Relaxed structures: HfSi3O8

In HfSi3O8, a fraction x of the Si atoms was replaced by Sn. Every composition used one cell of 12 atoms with 3 of these sites, and the atoms and the lattice relaxed.

HfSnSi2O8 (P1), relaxed in PBE (VASP):
12
Lattice="4.0021 -4.0727 -0.0085 3.7248 3.8008 -0.0146 -0.0218 -0.0054 7.8934" pbc="T T T"
O 5.224 0.931 0.376
O 3.361 2.68 1.245
Sn 5.75 -0.386 1.724
O 4.278 -1.559 2.238
O 6.118 0.36 3.504
Hf 3.75 -2.146 4.03
O 1.196 1.071 4.989
O 3.001 -0.828 5.239
Si 1.968 0.119 6.054
O 0.843 -0.79 6.815
O 2.765 1.049 7.133
Si 3.963 1.906 7.83

HfSn3O8 (C2), relaxed in PBE (VASP):
{"group": "C2", "cell": {"a": 8.455, "b": 8.666, "c": 8.398, "beta": 90.37}, "sites": [["Hf", "2b", 0, 0.259, 0.5], ["O", "4c", 0.0567, 0.8695, 0.8155], ["O", "4c", 0.085, 0.3816, 0.3265], ["O", "4c", 0.1664, 0.1333, 0.5921], ["O", "4c", 0.1893, 0.6164, 0.0482], ["Sn", "2a", 0, 0.7414, 0], ["Sn", "4c", 0.2408, 0.9991, 0.7628]]}
